AgInGe2O6 (R-3)

The starting structure is that of MgCO3 (R-3c), with Mg replaced by equal parts of Ag and In and C replaced by Ge in one ordered arrangement.

How was it computed?
PBEsol: plane-wave DFT (VASP), gave the structure
HSE06@PBE: hybrid DFT (GPAW), at the PBEsol geometry
MACE-MPA-0: machine-learned potential, relaxed for itself

Computing times, on virtual CPUs of a shared server
Method | k-points | One run
PBEsol (VASP) | 6×6×6 | not given
LAK (VASP) | 6×6×6 | not given
HSE06@PBE (GPAW) | 3×3×3 | 4.7 min on 2 CPUs
MACE-MPA-0 | n/a | under 1 s on 1 CPU
One run is the wall time to compute the 10-atom cell from scratch, at fixed geometry with those k-points, plus any analysis of its bands, orbitals and charges, which differs between methods.

What does the calculation predict?
Property | Method and value
Band gap (eV) | PBEsol gives 1.00, HSE06@PBE gives 2.82
Formation energy (eV/atom) | PBEsol gives −1.374, MACE-MPA-0 gives −1.444
Volume per atom (Å³) | PBEsol gives 13.68, MACE-MPA-0 gives 14.23
Bulk modulus (GPa) | MACE-MPA-0 gives 75
Harmonic-mean electron mass (m_e) | PBEsol gives 0.303
Highest TO phonon at Γ (cm⁻¹) | PBEsol gives 589, MACE-MPA-0 gives 556

In PBEsol the gap is nearly direct; the valence edge is mainly Ag d and O p.

What is known of its stability?
At 0 K, PBEsol finds almost no stiffness against one strain.

Where are the atoms?
data_AgInGe2O6
_symmetry_space_group_name_H-M 'R-3'
_symmetry_Int_Tables_number 148
_cell_length_a 5.18
_cell_length_b 5.18
_cell_length_c 17.657
_cell_angle_alpha 90
_cell_angle_beta 90
_cell_angle_gamma 120
loop_
_atom_site_label
_atom_site_fract_x
_atom_site_fract_y
_atom_site_fract_z
O1 0.341 0.0378 0.225
Ge1 0 0 0.1724
Ag1 0 0 0
In1 0 0 0.5

In has 6 O at 2.16 Å; Ag has 2 Ge at 3.04 and 6 O at 2.50 Å.